Relaxed structures: SrTl2O2

In SrTl2O2, one Tl atom in 14 was replaced by In, Hg or Pb. All runs used one cell of 35 atoms, in which the atoms and the lattice relaxed.

SrTl2O2 (R-3m), relaxed in r2SCAN+D3(BJ):
{"group": "R-3m", "cell": {"a": 3.603, "c": 27.576}, "sites": [["O", "6c", 0, 0, 0.3848], ["Sr", "3a", 0, 0, 0], ["Tl", "6c", 0, 0, 0.2265]]}

SrTl2O2 (R-3m), relaxed in r2SCAN+rVV10:
{"group": "R-3m", "cell": {"a": 3.597, "c": 27.441}, "sites": [["O", "6c", 0, 0, 0.385], ["Sr", "3a", 0, 0, 0], ["Tl", "6c", 0, 0, 0.2261]]}

SrTl2O2 (R-3m), relaxed in HSE06+D3(BJ):
{"group": "R-3m", "cell": {"a": 3.565, "c": 26.931}, "sites": [["O", "6c", 0, 0, 0.3861], ["Sr", "3a", 0, 0, 0], ["Tl", "6c", 0, 0, 0.2244]]}

In substituting for Tl in SrTl2O2 (R-3m), 1 in 14, relaxed in r2SCAN+D3(BJ):
{"group": "R3", "cell": {"a": 9.516, "c": 27.496}, "sites": [["In", "3a", 0, 0, 0.7659], ["O", "3a", 0, 0, 0.386], ["O", "3a", 0, 0, 0.6134], ["O", "9b", 0.0468, 0.8086, 0.052], ["O", "9b", 0.0481, 0.8133, 0.2831], ["O", "9b", 0.1418, 0.4297, 0.6148], ["O", "9b", 0.1541, 0.4432, 0.3854], ["Sr", "3a", 0, 0, 0.0003], ["Sr", "9b", 0.0476, 0.8077, 0.6648], ["Sr", "9b", 0.1417, 0.4283, 0.0013], ["Tl", "3a", 0, 0, 0.2279], ["Tl", "9b", 0.0469, 0.8064, 0.4416], ["Tl", "9b", 0.0495, 0.8122, 0.8918], ["Tl", "9b", 0.1417, 0.4255, 0.2259], ["Tl", "9b", 0.1464, 0.4251, 0.7748]]}

In substituting for Tl in SrTl2O2 (R-3m), 1 in 14, relaxed in rVV10:
{"group": "R3", "cell": {"a": 9.69, "c": 27.457}, "sites": [["In", "3a", 0, 0, 0.7682], ["O", "3a", 0, 0, 0.3859], ["O", "3a", 0, 0, 0.6137], ["O", "9b", 0.0476, 0.8094, 0.0519], ["O", "9b", 0.048, 0.8123, 0.2829], ["O", "9b", 0.1421, 0.4292, 0.6149], ["O", "9b", 0.1519, 0.4403, 0.3856], ["Sr", "3a", 0, 0, 0.0001], ["Sr", "9b", 0.0476, 0.808, 0.6652], ["Sr", "9b", 0.142, 0.4284, 0.0009], ["Tl", "3a", 0, 0, 0.2264], ["Tl", "9b", 0.0472, 0.8072, 0.4424], ["Tl", "9b", 0.0487, 0.8116, 0.8908], ["Tl", "9b", 0.142, 0.4261, 0.2249], ["Tl", "9b", 0.1456, 0.4264, 0.7756]]}

In substituting for Tl in SrTl2O2 (R-3m), 1 in 14, relaxed in r2SCAN+rVV10:
{"group": "R3", "cell": {"a": 9.503, "c": 27.406}, "sites": [["In", "3a", 0, 0, 0.7662], ["O", "3a", 0, 0, 0.3861], ["O", "3a", 0, 0, 0.6133], ["O", "9b", 0.0468, 0.8087, 0.0522], ["O", "9b", 0.0481, 0.8134, 0.283], ["O", "9b", 0.1417, 0.4297, 0.6147], ["O", "9b", 0.1541, 0.4432, 0.3856], ["Sr", "3a", 0, 0, 0.0002], ["Sr", "9b", 0.0476, 0.8077, 0.6647], ["Sr", "9b", 0.1417, 0.4283, 0.0013], ["Tl", "3a", 0, 0, 0.2277], ["Tl", "9b", 0.047, 0.8065, 0.4418], ["Tl", "9b", 0.0494, 0.8121, 0.8915], ["Tl", "9b", 0.1416, 0.4254, 0.2257], ["Tl", "9b", 0.1464, 0.4254, 0.7751]]}

In substituting for Tl in SrTl2O2 (R-3m), 1 in 14, relaxed in HSE06+D3(BJ):
{"group": "R3", "cell": {"a": 9.417, "c": 26.858}, "sites": [["In", "3a", 0, 0, 0.7678], ["O", "3a", 0, 0, 0.3874], ["O", "3a", 0, 0, 0.6121], ["O", "9b", 0.0467, 0.8088, 0.0532], ["O", "9b", 0.049, 0.8144, 0.2822], ["O", "9b", 0.1419, 0.4299, 0.6135], ["O", "9b", 0.1546, 0.4438, 0.3867], ["Sr", "3a", 0, 0, 0.0001], ["Sr", "9b", 0.0476, 0.8077, 0.6647], ["Sr", "9b", 0.1419, 0.4281, 0.0013], ["Tl", "3a", 0, 0, 0.2263], ["Tl", "9b", 0.0472, 0.8068, 0.4436], ["Tl", "9b", 0.0492, 0.8126, 0.8893], ["Tl", "9b", 0.1415, 0.4248, 0.224], ["Tl", "9b", 0.1468, 0.4258, 0.7768]]}

Hg substituting for Tl in SrTl2O2 (R-3m), 1 in 14, spin-polarized, relaxed in r2SCAN+D3(BJ):
{"group": "R3", "cell": {"a": 9.539, "c": 27.265}, "sites": [["Hg", "3a", 0, 0, 0.2312], ["O", "3a", 0, 0, 0.3849], ["O", "3a", 0, 0, 0.615], ["O", "9b", 0.0477, 0.2377, 0.0518], ["O", "9b", 0.048, 0.2412, 0.2814], ["O", "9b", 0.1413, 0.7131, 0.6145], ["O", "9b", 0.1429, 0.7148, 0.3854], ["Sr", "3a", 0, 0, 0.9992], ["Sr", "9b", 0.0491, 0.2382, 0.6665], ["Sr", "9b", 0.1426, 0.7144, 0.9999], ["Tl", "3a", 0, 0, 0.7743], ["Tl", "9b", 0.0478, 0.2383, 0.4407], ["Tl", "9b", 0.0506, 0.241, 0.8917], ["Tl", "9b", 0.1424, 0.7152, 0.2253], ["Tl", "9b", 0.1446, 0.7135, 0.7747]]}

Hg substituting for Tl in SrTl2O2 (R-3m), 1 in 14, spin-polarized, relaxed in rVV10:
{"group": "R3", "cell": {"a": 9.716, "c": 27.163}, "sites": [["Hg", "3a", 0, 0, 0.2263], ["O", "3a", 0, 0, 0.3848], ["O", "3a", 0, 0, 0.6153], ["O", "9b", 0.048, 0.2378, 0.0519], ["O", "9b", 0.0484, 0.2427, 0.2815], ["O", "9b", 0.1416, 0.7133, 0.6146], ["O", "9b", 0.1425, 0.7149, 0.3856], ["Sr", "3a", 0, 0, 0.9993], ["Sr", "9b", 0.0495, 0.2383, 0.6668], ["Sr", "9b", 0.1433, 0.7143, 0.9994], ["Tl", "3a", 0, 0, 0.7758], ["Tl", "9b", 0.0478, 0.2379, 0.4419], ["Tl", "9b", 0.0494, 0.2404, 0.8907], ["Tl", "9b", 0.1429, 0.7153, 0.2243], ["Tl", "9b", 0.1447, 0.7128, 0.7761]]}

Hg substituting for Tl in SrTl2O2 (R-3m), 1 in 14, spin-polarized, relaxed in r2SCAN+rVV10:
{"group": "R3", "cell": {"a": 9.525, "c": 27.162}, "sites": [["Hg", "3a", 0, 0, 0.2308], ["O", "3a", 0, 0, 0.385], ["O", "3a", 0, 0, 0.6148], ["O", "9b", 0.0477, 0.2377, 0.0519], ["O", "9b", 0.048, 0.2411, 0.2812], ["O", "9b", 0.1414, 0.7132, 0.6143], ["O", "9b", 0.1429, 0.7147, 0.3855], ["Sr", "3a", 0, 0, 0.9992], ["Sr", "9b", 0.0491, 0.2382, 0.6665], ["Sr", "9b", 0.1427, 0.7144, 0.9999], ["Tl", "3a", 0, 0, 0.7746], ["Tl", "9b", 0.0478, 0.2383, 0.4411], ["Tl", "9b", 0.0505, 0.2409, 0.8914], ["Tl", "9b", 0.1424, 0.7152, 0.2249], ["Tl", "9b", 0.1447, 0.7136, 0.7751]]}

Hg substituting for Tl in SrTl2O2 (R-3m), 1 in 14, spin-polarized, relaxed in HSE06+D3(BJ):
{"group": "R3", "cell": {"a": 9.436, "c": 26.681}, "sites": [["Hg", "3a", 0, 0, 0.2292], ["O", "3a", 0, 0, 0.3861], ["O", "3a", 0, 0, 0.6139], ["O", "9b", 0.0476, 0.2378, 0.0529], ["O", "9b", 0.0477, 0.2394, 0.2799], ["O", "9b", 0.1415, 0.7134, 0.6134], ["O", "9b", 0.1427, 0.7145, 0.3864], ["Sr", "3a", 0, 0, 0.9993], ["Sr", "9b", 0.0487, 0.2383, 0.6665], ["Sr", "9b", 0.1425, 0.7143, 0], ["Tl", "3a", 0, 0, 0.776], ["Tl", "9b", 0.048, 0.2385, 0.4426], ["Tl", "9b", 0.0504, 0.2407, 0.8899], ["Tl", "9b", 0.1424, 0.715, 0.2234], ["Tl", "9b", 0.1452, 0.7135, 0.7768]]}

Pb substituting for Tl in SrTl2O2 (R-3m), 1 in 14, relaxed in r2SCAN+D3(BJ) (doubtful):
{"group": "R3", "cell": {"a": 9.51, "c": 27.666}, "sites": [["O", "3a", 0, 0, 0.3862], ["O", "3a", 0, 0, 0.6143], ["O", "9b", 0.0438, 0.2184, 0.2814], ["O", "9b", 0.0445, 0.2377, 0.0511], ["O", "9b", 0.1431, 0.7096, 0.3836], ["O", "9b", 0.1438, 0.7161, 0.6153], ["Pb", "3a", 0, 0, 0.2345], ["Sr", "3a", 0, 0, 0], ["Sr", "9b", 0.044, 0.2373, 0.6655], ["Sr", "9b", 0.1399, 0.7151, 0.0027], ["Tl", "3a", 0, 0, 0.7724], ["Tl", "9b", 0.0483, 0.2397, 0.4414], ["Tl", "9b", 0.049, 0.2339, 0.8913], ["Tl", "9b", 0.1388, 0.7062, 0.2244], ["Tl", "9b", 0.1458, 0.7184, 0.774]]}

Pb substituting for Tl in SrTl2O2 (R-3m), 1 in 14, relaxed in rVV10:
{"group": "R3", "cell": {"a": 9.678, "c": 27.675}, "sites": [["O", "3a", 0, 0, 0.3854], ["O", "3a", 0, 0, 0.6139], ["O", "9b", 0.0434, 0.8094, 0.2831], ["O", "9b", 0.0496, 0.8106, 0.0512], ["O", "9b", 0.1406, 0.4287, 0.6158], ["O", "9b", 0.1575, 0.4467, 0.3854], ["Pb", "3a", 0, 0, 0.7667], ["Sr", "3a", 0, 0, 0.0001], ["Sr", "9b", 0.0484, 0.8067, 0.6641], ["Sr", "9b", 0.1405, 0.4293, 0.001], ["Tl", "3a", 0, 0, 0.2262], ["Tl", "9b", 0.0404, 0.806, 0.4431], ["Tl", "9b", 0.0508, 0.8123, 0.8917], ["Tl", "9b", 0.1418, 0.4267, 0.2243], ["Tl", "9b", 0.1481, 0.4324, 0.7763]]}

Pb substituting for Tl in SrTl2O2 (R-3m), 1 in 14, relaxed in r2SCAN+rVV10:
{"group": "R3", "cell": {"a": 9.495, "c": 27.589}, "sites": [["O", "3a", 0, 0, 0.3858], ["O", "3a", 0, 0, 0.6138], ["O", "9b", 0.0429, 0.8098, 0.2829], ["O", "9b", 0.0493, 0.8104, 0.0514], ["O", "9b", 0.1401, 0.4289, 0.6154], ["O", "9b", 0.1586, 0.448, 0.3854], ["Pb", "3a", 0, 0, 0.7659], ["Sr", "3a", 0, 0, 0], ["Sr", "9b", 0.0484, 0.8065, 0.6639], ["Sr", "9b", 0.1399, 0.4294, 0.0012], ["Tl", "3a", 0, 0, 0.2273], ["Tl", "9b", 0.0399, 0.8057, 0.4424], ["Tl", "9b", 0.0515, 0.8123, 0.8924], ["Tl", "9b", 0.1419, 0.4269, 0.225], ["Tl", "9b", 0.1484, 0.4328, 0.7756]]}
